Co15Ni8B6 (Fm-3m)

The starting structure is that of Mn3Co20B6 (Fm-3m), with the Co on one of its sites replaced by Ni, and Mn replaced by Co.

VASP relaxed the atoms and the lattice in PBE, with PBE PAW potentials (B, Co, Ni_pv), a 520 eV cutoff, Gaussian smearing of 0.1 eV and 5×5×5 k-points along the computed cell's own vectors. The spins are collinear and spin–orbit coupling is left out, so no moment has an orbital part. An atom's moment is the part within a sphere round it, so the atoms' moments needn't add up to the cell's. In a test, such moments on V to Ni lay typically 0.2 to 0.4 μB from measured ordered moments.

Computing times, on virtual CPUs of a shared Intel Xeon server
Method | k-points | Work | Runs | Total CPU time
PBE (VASP) | 5×5×5 | 1 cell of 29 atoms, relaxed | 2 | 63 min
A total includes any relaxation, mostly from another method's geometry, and further runs for band edges, spin states, other properties or references, whose cells and meshes can differ.

The PBE formation energy is against the pure elements, each relaxed by the same method, and has no fitted corrections. In a test on known compounds, such values lay typically 0.05 eV per atom from measured enthalpies, and over 0.18 in one case of ten. It doesn't show whether the crystal is stable against other compounds.

Net spin moment of the 29-atom cell: PBE gives 21.82 μB
Formation energy: PBE gives −0.158 eV/atom
Volume: PBE gives 9.74 Å³ per atom

In PBE the state given has parallel spins, and no gap or one of under 0.1 eV. Its spins started with sizes of 2.5 μB on Co and 1.5 μB on Ni. The crystal was relaxed from a start with parallel spins. No other order was tried, so the true one is left open. The relaxation kept the symmetry of the atoms and their starting spins. Any distortions of under 0.02 Å were then averaged out.

The crystal is cubic (Fm-3m). Its 29-atom cell in fractional coordinates:
a, b, c = 7.365, 7.365, 7.365 Å; α, β, γ = 60°, 60°, 60°
B 0.7262 0.7262 0.2738
B 0.2738 0.7262 0.2738
B 0.7262 0.2738 0.2738
B 0.2738 0.2738 0.7262
B 0.7262 0.2738 0.7262
B 0.2738 0.7262 0.7262
Co 0 0 0
Co 0.75 0.75 0.75
Co 0.25 0.25 0.25
Co 0 0 0.3374
Co 0.6626 0 0.3374
Co 0 0.6626 0.3374
Co 0.6626 0.3374 0
Co 0 0.3374 0
Co 0 0.3374 0.6626
Co 0.3374 0.6626 0
Co 0.3374 0 0.6626
Co 0.3374 0 0
Co 0 0 0.6626
Co 0 0.6626 0
Co 0.6626 0 0
Ni 0.6185 0.6185 0.1444
Ni 0.6185 0.1444 0.6185
Ni 0.1444 0.6185 0.6185
Ni 0.6185 0.6185 0.6185
Ni 0.3815 0.3815 0.8556
Ni 0.3815 0.8556 0.3815
Ni 0.8556 0.3815 0.3815
Ni 0.3815 0.3815 0.3815

Spin moments in μB, in the same order of atoms:
PBE: −0.05 −0.05 −0.05 −0.05 −0.05 −0.05 1.56 1.98 1.98 1.28 1.28 1.28 1.28 1.28 1.28 1.28 1.28 1.28 1.28 1.28 1.28 0.22 0.22 0.22 0.22 0.22 0.22 0.22 0.22